Orthorhombic In3Al4As6Sb from first principles

In3Al4As6Sb was built from Ga3Al4As6Sb (Imm2; itself made from AlAs by substitution) by replacing Ga by In.

HSE06: hybrid DFT (VASP), gave the structure
r2SCAN: meta-GGA DFT (VASP), relaxed for itself
PET-MAD-S 1.6: machine-learned potential, relaxed for itself

Computing times, on virtual CPUs of a shared Intel Xeon server
Method | k-points | One run
HSE06 (VASP) | 3×3×3 | 15 min on 16 CPUs
r2SCAN (VASP) | 6×6×6 | 3.1 min on 8 CPUs
r2SCAN+rVV10 (VASP) | 6×6×6 | 28 min on 4 CPUs
TASK (VASP) | 6×6×6 | 9 min on 4 CPUs
HSEsol (VASP) | 3×3×3 | 4 min on 16 CPUs
PET-MAD-S 1.6 | n/a | under 1 s on 1 CPU
One run is the wall time to compute the 14-atom cell from scratch, at fixed geometry with those k-points, plus any analysis of its bands, orbitals and charges, which differs between methods. Semilocal runs correct the energies, forces and stresses of HSE06 (VASP) for a coarse k-mesh, and a single run's time leaves them out.

Spin-orbit coupling is left out of the properties listed below, though the crystal holds Sb. The HSE06 k-mesh is coarse, which can put its gap about 0.1 eV off.

The crystal is orthorhombic, Imm2 (No. 44), with a = 4.180 Å, b = 4.191 Å, c = 41.473 Å. Its sites are Al 2a (0, 0, 0.4279), 2a (0, 0, 0.8624), 2a (0, 0, 0.1347), 2a (0, 0, 0.5688); In 2a (0, 0, 0.9984), 2a (0, 0, 0.2919), 2a (0, 0, 0.7161); As 2b (0, 1/2, 0.4601), 2b (1/2, 0, 0.3951), 2b (0, 1/2, 0.3300), 2b (1/2, 0, 0.2539), 2b (1/2, 0, 0.1016), 2b (0, 1/2, 0.0365); Sb 2b (0, 1/2, 0.1727).

Property | HSE06 | r2SCAN | PET-MAD-S 1.6
Band gap (eV) | 1.11 | 0.77 | n/a
Formation energy (eV/atom) | −0.457 | −0.459 | −0.453
Volume per atom (Å³) | 25.94 | 26.01 | 26.02
Bulk modulus (GPa) | n/a | n/a | 61
Harmonic-mean electron mass (m_e) | n/a | 0.083 | n/a

In HSE06 the gap is direct; the valence edge is mainly Sb p and As p; the conduction edge is mainly As s and In s. PBEsol in the program VASP disagrees on the band gap, giving 0.30 eV. Local-orbital BLYP in the program SIESTA disagrees on the band gap, giving 0.44 eV. The tight-binding model GFN1-xTB has no result, as it failed a test of convergence.

At 0 K, PET-MAD-S 1.6 finds no imaginary vibration in a supercell of 56 atoms.